Relaxed structures: Ba3AsClBr2

In Ba3AsClBr2, a fraction x of the As atoms was replaced by Sb. Every composition used one cell of 14 atoms with 2 of these sites, and the atoms and the lattice relaxed.

Ba3AsClBr2 (P4/mmm), relaxed in HSE06 (VASP):
{"group": "P4/mmm", "cell": {"a": 6.53, "c": 6.635}, "sites": [["As", "1b", 0, 0, 0.5], ["Ba", "1a", 0, 0, 0], ["Ba", "2e", 0, 0.5, 0.5], ["Br", "2f", 0, 0.5, 0], ["Cl", "1d", 0.5, 0.5, 0.5]]}

Ba6SbAsCl2Br4 (I4/mmm), relaxed in PBEsol (VASP):
{"group": "I4/mmm", "cell": {"a": 9.223, "c": 13.225}, "sites": [["As", "2b", 0, 0, 0.5], ["Ba", "4e", 0, 0, 0.2547], ["Ba", "8h", 0.2451, 0.2451, 0.5], ["Br", "8f", 0.25, 0.25, 0.25], ["Cl", "4c", 0, 0.5, 0], ["Sb", "2a", 0, 0, 0]]}

Ba6SbAsCl2Br4 (I4/mmm), relaxed in r2SCAN (VASP):
{"group": "I4/mmm", "cell": {"a": 9.359, "c": 13.43}, "sites": [["As", "2b", 0, 0, 0.5], ["Ba", "4e", 0, 0, 0.2547], ["Ba", "8h", 0.2451, 0.2451, 0.5], ["Br", "8f", 0.25, 0.25, 0.25], ["Cl", "4c", 0, 0.5, 0], ["Sb", "2a", 0, 0, 0]]}

Ba6SbAsCl2Br4 (I4/mmm), relaxed in TM (VASP):
{"group": "I4/mmm", "cell": {"a": 9.279, "c": 13.308}, "sites": [["As", "2b", 0, 0, 0.5], ["Ba", "4e", 0, 0, 0.2547], ["Ba", "8h", 0.2452, 0.2452, 0.5], ["Br", "8f", 0.25, 0.25, 0.25], ["Cl", "4c", 0, 0.5, 0], ["Sb", "2a", 0, 0, 0]]}

Ba6SbAsCl2Br4 (I4/mmm), relaxed in LDA (SIESTA):
{"group": "I4/mmm", "cell": {"a": 9.105, "c": 13.05}, "sites": [["As", "2b", 0, 0, 0.5], ["Ba", "4e", 0, 0, 0.2547], ["Ba", "8h", 0.2452, 0.2452, 0.5], ["Br", "8f", 0.25, 0.25, 0.25], ["Cl", "4c", 0, 0.5, 0], ["Sb", "2a", 0, 0, 0]]}

Ba3SbClBr2 (P4/mmm), relaxed in HSE06 (VASP):
{"group": "P4/mmm", "cell": {"a": 6.715, "c": 6.803}, "sites": [["Ba", "1a", 0, 0, 0], ["Ba", "2e", 0, 0.5, 0.5], ["Br", "2f", 0, 0.5, 0], ["Cl", "1d", 0.5, 0.5, 0.5], ["Sb", "1b", 0, 0, 0.5]]}

Ba3SbClBr2 (P4/mmm), relaxed in PBEsol (VASP):
{"group": "P4/mmm", "cell": {"a": 6.614, "c": 6.696}, "sites": [["Ba", "1a", 0, 0, 0], ["Ba", "2e", 0, 0.5, 0.5], ["Br", "2f", 0, 0.5, 0], ["Cl", "1d", 0.5, 0.5, 0.5], ["Sb", "1b", 0, 0, 0.5]]}

Ba3SbClBr2 (P4/mmm), relaxed in r2SCAN (VASP):
{"group": "P4/mmm", "cell": {"a": 6.714, "c": 6.803}, "sites": [["Ba", "1a", 0, 0, 0], ["Ba", "2e", 0, 0.5, 0.5], ["Br", "2f", 0, 0.5, 0], ["Cl", "1d", 0.5, 0.5, 0.5], ["Sb", "1b", 0, 0, 0.5]]}

Ba3SbClBr2 (P4/mmm), relaxed in TM (VASP):
{"group": "P4/mmm", "cell": {"a": 6.652, "c": 6.736}, "sites": [["Ba", "1a", 0, 0, 0], ["Ba", "2e", 0, 0.5, 0.5], ["Br", "2f", 0, 0.5, 0], ["Cl", "1d", 0.5, 0.5, 0.5], ["Sb", "1b", 0, 0, 0.5]]}

Ba3SbClBr2 (P4/mmm), relaxed in LDA (SIESTA):
{"group": "P4/mmm", "cell": {"a": 6.525, "c": 6.603}, "sites": [["Ba", "1a", 0, 0, 0], ["Ba", "2e", 0, 0.5, 0.5], ["Br", "2f", 0, 0.5, 0], ["Cl", "1d", 0.5, 0.5, 0.5], ["Sb", "1b", 0, 0, 0.5]]}
